Relaxed structures: IrCoCu2Al4

A uniaxial stress strained IrCoCu2Al4 along [010]. Positive strain is tensile. Indices refer to the conventional cell of the ordered crystal (Cmm2). The atoms and the rest of the lattice relaxed, so that the only stress is the imposed one.

IrCoCu2Al4 (Cmm2), +0.75% uniaxial strain along [010], relaxed in PBE:
{"group": "Cmm2", "cell": {"a": 5.061, "b": 8.095, "c": 5.146}, "sites": [["Al", "2a", 0, 0, 0.1773], ["Al", "2b", 0, 0.5, 0.8289], ["Al", "4c", 0.25, 0.25, 0.4922], ["Co", "2b", 0, 0.5, 0.3247], ["Cu", "4c", 0.25, 0.25, 0.0034], ["Ir", "2a", 0, 0, 0.6779]]}

IrCoCu2Al4 (Cmm2), +1.5% uniaxial strain along [010], relaxed in PBE:
{"group": "Cmm2", "cell": {"a": 5.053, "b": 8.156, "c": 5.137}, "sites": [["Al", "2a", 0, 0, 0.1768], ["Al", "2b", 0, 0.5, 0.8295], ["Al", "4c", 0.25, 0.25, 0.4925], ["Co", "2b", 0, 0.5, 0.3252], ["Cu", "4c", 0.25, 0.25, 0.0031], ["Ir", "2a", 0, 0, 0.6773]]}

IrCoCu2Al4 (Cmm2), +2.25% uniaxial strain along [010], relaxed in PBE:
{"group": "Cmm2", "cell": {"a": 5.046, "b": 8.216, "c": 5.129}, "sites": [["Al", "2a", 0, 0, 0.1763], ["Al", "2b", 0, 0.5, 0.83], ["Al", "4c", 0.25, 0.25, 0.4927], ["Co", "2b", 0, 0.5, 0.3257], ["Cu", "4c", 0.25, 0.25, 0.0029], ["Ir", "2a", 0, 0, 0.6766]]}

IrCoCu2Al4 (Cmm2), +2.25% uniaxial strain along [010], other dimensions held, relaxed in PBE:
{"group": "Cmm2", "cell": {"a": 5.068, "b": 8.216, "c": 5.155}, "sites": [["Al", "2a", 0, 0, 0.1763], ["Al", "2b", 0, 0.5, 0.8297], ["Al", "4c", 0.25, 0.25, 0.4928], ["Co", "2b", 0, 0.5, 0.3255], ["Cu", "4c", 0.25, 0.25, 0.0031], ["Ir", "2a", 0, 0, 0.6767]]}
